Crystal record: Nb3VO8 (C2/m)

Nb3VO8 was derived from Ti3VO8 (C2/m; itself made from TiO2 by substitution) by replacing Ti by Nb.

Structure relaxed by PBEsol in the program VASP. Also run on that structure: SCAN (VASP). Relaxed separately: the machine-learned potential SevenNet-l3i5.

Computing times, on virtual CPUs of a shared server
Method | k-points | One run
PBEsol (VASP) | 6×6×7 | 3.4 min on 8 CPUs
SCAN (VASP) | 6×6×7 | 5 min on 16 CPUs
SevenNet-l3i5 | n/a | under 1 s on 1 CPU
One run is the wall time to compute the 12-atom cell from scratch, at fixed geometry with those k-points, plus any analysis of its bands, orbitals and charges, which differs between methods.

A machine-learned potential finds that this structure, once disturbed, distorts and gains at least 10 meV per atom. PBEsol often misses the gap of magnetic compounds like this one. The density of states is a broadened average over interpolated bands, and can be 20% or more from the value at the Fermi level itself. The spins were started parallel, and another order may lie lower.

The crystal is monoclinic (C2/m). Its primitive cell in POSCAR format:
Nb3VO8
1.0
2.9425 4.7937 -0.0377
-2.9425 4.7937 -0.0377
0 -0.0146 4.7926
O Nb V
8 3 1
Direct
0.1508 0.6473 0.2978
0.6471 0.6471 0.207
0.3529 0.3529 0.793
0.3527 0.8492 0.7022
0.6473 0.1508 0.2978
0.1464 0.1464 0.2068
0.8536 0.8536 0.7932
0.8492 0.3527 0.7022
0.5 0.5 0.5
0.5 0 0
0 0.5 0
0 0 0.5

Property | Method and value
Formation energy (eV/atom) | PBEsol gives −2.632
Spin moment per atom (μB) | PBEsol gives 0.23, SCAN gives 0.29
Volume per atom (Å³) | PBEsol gives 11.27, SevenNet-l3i5 gives 12.18
Bulk modulus (GPa) | SevenNet-l3i5 gives 184
Density of states within 0.4 eV of E_F (states/eV per atom) | PBEsol gives 0.48, SCAN gives 0.34

It has no band gap in PBEsol, and the states at the Fermi level are mainly Nb d and V d.

At 0 K, SevenNet-l3i5 finds it unstable, with imaginary vibration at the zone centre (down to 85i cm⁻¹).